Relaxed structures: Ga3Al2P3As2

Films of Ga3Al2P3As2 with (100) faces were cut to different thicknesses. Each has the bulk's composition, and bare surfaces. Indices refer to the conventional cell of the ordered crystal (Imm2). On the tetragonal axes of the simpler crystal in which Al and Ga aren't told apart, (100) is of the type {100}. The in-plane lattice was held at the bulk's, and all atoms relaxed.

The (100) surface of Ga3Al2P3As2 (Imm2), 3.9 Å film, relaxed in PBEsol (VASP):
20
Lattice="27.6458 0 0 0 3.9186 0 0 0 14.9587" pbc="T T F"
As 23.444 0 5.987
As 18.388 0 6.091
P 7.15 0 6.229
P 1.787 0 6.489
P 12.544 0 6.731
Ga 24.509 1.959 6.903
Al 7.979 1.959 7.217
Ga 19.278 1.959 7.202
Al 2.669 1.959 7.39
Ga 27.392 0 7.502
Ga 13.57 1.959 7.457
Al 16.492 0 7.569
Al 21.802 0 7.741
Ga 5.455 0 7.757
Ga 10.686 0 8.055
P 26.367 1.959 8.228
P 15.61 1.959 8.47
P 20.973 1.959 8.73
As 4.566 1.959 8.868
As 9.621 1.959 8.972

The (100) surface of Ga3Al2P3As2 (Imm2), 5.9 Å film, relaxed in PBEsol (VASP):
30
Lattice="27.6458 0 0 0 3.9186 0 0 0 16.9174" pbc="T T F"
As 17.947 0 6.225
As 23.478 0 6.224
P 1.302 0 6.321
P 6.9 0 6.32
P 12.504 0 6.325
Al 2.456 1.959 6.843
Al 8.055 1.959 6.844
Ga 13.656 1.959 6.881
Ga 19.175 1.959 6.896
Ga 24.71 1.959 6.888
Ga 0.199 0 8.459
Ga 5.808 0 8.459
Ga 11.407 0 8.459
Al 16.801 0 8.459
Al 22.332 0 8.459
As 4.309 1.959 8.459
As 9.908 1.959 8.459
P 15.413 1.959 8.459
P 20.942 1.959 8.459
P 26.464 1.959 8.459
Ga 13.656 1.959 10.036
Ga 19.175 1.959 10.022
Ga 24.71 1.959 10.029
Al 2.456 1.959 10.074
Al 8.055 1.959 10.073
P 1.302 0 10.596
P 6.9 0 10.598
P 12.504 0 10.592
As 17.947 0 10.692
As 23.478 0 10.693

The (100) surface of Ga3Al2P3As2 (Imm2), 7.8 Å film, relaxed in PBEsol (VASP):
40
Lattice="27.6458 0 0 0 3.9186 0 0 0 18.8761" pbc="T T F"
P 6.829 0 6.189
P 12.556 0 6.209
As 18.049 0 6.24
As 23.504 0 6.344
P 1.196 0 6.377
Al 7.942 1.959 6.803
Ga 13.636 1.959 6.901
Al 2.324 1.959 6.96
Ga 19.176 1.959 7.084
Ga 24.662 1.959 7.141
Ga 11.279 0 8.194
Ga 5.687 0 8.254
Al 16.719 0 8.319
As 9.821 1.959 8.328
As 4.234 1.959 8.446
Ga 0.103 0 8.472
Al 22.251 0 8.47
P 15.362 1.959 8.459
P 20.896 1.959 8.65
P 26.408 1.959 8.67
P 7.074 0 10.226
P 12.585 0 10.206
P 1.539 0 10.417
As 18.057 0 10.43
Al 8.428 1.959 10.406
Ga 13.926 1.959 10.404
As 23.644 0 10.548
Al 2.896 1.959 10.557
Ga 19.51 1.959 10.622
Ga 25.102 1.959 10.683
Ga 10.839 0 11.735
Ga 5.353 0 11.792
Al 16.147 0 11.916
Ga 27.459 0 11.975
Al 21.765 0 12.073
As 9.681 1.959 12.532
P 15.019 1.959 12.499
As 4.226 1.959 12.636
P 20.652 1.959 12.687
P 26.379 1.959 12.667
